Relaxed structures: V12Ga3Sn

One point defect at a time was put into V12Ga3Sn: V vacancy (site 4 of 5); V-on-Ga antisite (site 1 of 2). The perfect cell has 32 atoms. Its lattice was held, and the atoms relaxed.

A neutral V vacancy (site 4 of 5) in V12Ga3Sn (Pmmm), 32-atom cell, relaxed in r2SCAN:
{"group": "Fmm2", "cell": {"a": 9.647, "b": 9.656, "c": 19.022}, "sites": [["Ga", "8c", 0, 0.2459, 0.8764], ["Ga", "8c", 0, 0.2477, 0.6272], ["Ga", "8d", 0.2482, 0, 0.2484], ["Sn", "8d", 0.2366, 0, 0.996], ["V", "4a", 0, 0, 0.0724], ["V", "4a", 0, 0, 0.1858], ["V", "4a", 0, 0, 0.3124], ["V", "4a", 0, 0, 0.4345], ["V", "4a", 0, 0, 0.5661], ["V", "4a", 0, 0, 0.6926], ["V", "4a", 0, 0, 0.8071], ["V", "16e", 0.1216, 0.2411, 0.5035], ["V", "16e", 0.1293, 0.2475, 0.7522], ["V", "16e", 0.241, 0.1302, 0.3683], ["V", "16e", 0.2487, 0.1286, 0.1264]]}

A neutral V vacancy (site 4 of 5) in V12Ga3Sn (Pmmm), 32-atom cell, relaxed in PBEsol:
{"group": "Fmm2", "cell": {"a": 9.585, "b": 9.592, "c": 18.888}, "sites": [["Ga", "8c", 0, 0.2438, 0.8764], ["Ga", "8c", 0, 0.2476, 0.6273], ["Ga", "8d", 0.2478, 0, 0.2485], ["Sn", "8d", 0.2355, 0, 0.9959], ["V", "4a", 0, 0, 0.0725], ["V", "4a", 0, 0, 0.1859], ["V", "4a", 0, 0, 0.3127], ["V", "4a", 0, 0, 0.4341], ["V", "4a", 0, 0, 0.5664], ["V", "4a", 0, 0, 0.6927], ["V", "4a", 0, 0, 0.8066], ["V", "16e", 0.1205, 0.2408, 0.5034], ["V", "16e", 0.1298, 0.2472, 0.7519], ["V", "16e", 0.2409, 0.1311, 0.3685], ["V", "16e", 0.2483, 0.1297, 0.1265]]}

A neutral V vacancy (site 4 of 5) in V12Ga3Sn (Pmmm), 32-atom cell, relaxed in r2SCAN+SOC:
{"group": "Fmm2", "cell": {"a": 9.646, "b": 9.656, "c": 19.021}, "sites": [["Ga", "8c", 0, 0.2459, 0.8763], ["Ga", "8c", 0, 0.2477, 0.6271], ["Ga", "8d", 0.2481, 0, 0.2485], ["Sn", "8d", 0.2366, 0, 0.9961], ["V", "4a", 0, 0, 0.0724], ["V", "4a", 0, 0, 0.1857], ["V", "4a", 0, 0, 0.3124], ["V", "4a", 0, 0, 0.4344], ["V", "4a", 0, 0, 0.5662], ["V", "4a", 0, 0, 0.6927], ["V", "4a", 0, 0, 0.8071], ["V", "16e", 0.1215, 0.2411, 0.5034], ["V", "16e", 0.1294, 0.2474, 0.7522], ["V", "16e", 0.241, 0.1303, 0.3683], ["V", "16e", 0.2487, 0.1287, 0.1265]]}

A neutral V-on-Ga antisite (site 1 of 2) in V12Ga3Sn (Pmmm), 32-atom cell, relaxed in r2SCAN:
{"group": "Fmmm", "cell": {"a": 9.647, "b": 9.656, "c": 19.022}, "sites": [["Ga", "4b", 0, 0, 0.5], ["Ga", "16j", 0.25, 0.25, 0.1243], ["Sn", "8i", 0, 0, 0.2499], ["V", "4a", 0, 0, 0], ["V", "16l", 0.1313, 0.25, 0.25], ["V", "16m", 0, 0.1257, 0.1195], ["V", "16m", 0, 0.127, 0.3796], ["V", "16n", 0.2488, 0, 0.0591], ["V", "16n", 0.2495, 0, 0.1836], ["V", "16o", 0.1208, 0.2493, 0.5]]}

A neutral V-on-Ga antisite (site 1 of 2) in V12Ga3Sn (Pmmm), 32-atom cell, relaxed in PBEsol:
{"group": "Fmmm", "cell": {"a": 9.585, "b": 9.592, "c": 18.888}, "sites": [["Ga", "4b", 0, 0, 0.5], ["Ga", "16j", 0.25, 0.25, 0.1243], ["Sn", "8i", 0, 0, 0.2498], ["V", "4a", 0, 0, 0], ["V", "16l", 0.1324, 0.25, 0.25], ["V", "16m", 0, 0.126, 0.1192], ["V", "16m", 0, 0.1272, 0.3795], ["V", "16n", 0.2487, 0, 0.0592], ["V", "16n", 0.2496, 0, 0.1835], ["V", "16o", 0.1204, 0.25, 0.5]]}

A neutral V-on-Ga antisite (site 1 of 2) in V12Ga3Sn (Pmmm), 32-atom cell, relaxed in r2SCAN+SOC:
{"group": "Fmmm", "cell": {"a": 9.646, "b": 9.656, "c": 19.021}, "sites": [["Ga", "4b", 0, 0, 0.5], ["Ga", "16j", 0.25, 0.25, 0.1244], ["Sn", "8i", 0, 0, 0.2499], ["V", "4a", 0, 0, 0], ["V", "16l", 0.1312, 0.25, 0.25], ["V", "16m", 0, 0.1257, 0.1194], ["V", "16m", 0, 0.1272, 0.3796], ["V", "16n", 0.249, 0, 0.0591], ["V", "16n", 0.2495, 0, 0.1835], ["V", "16o", 0.1207, 0.2493, 0.5]]}
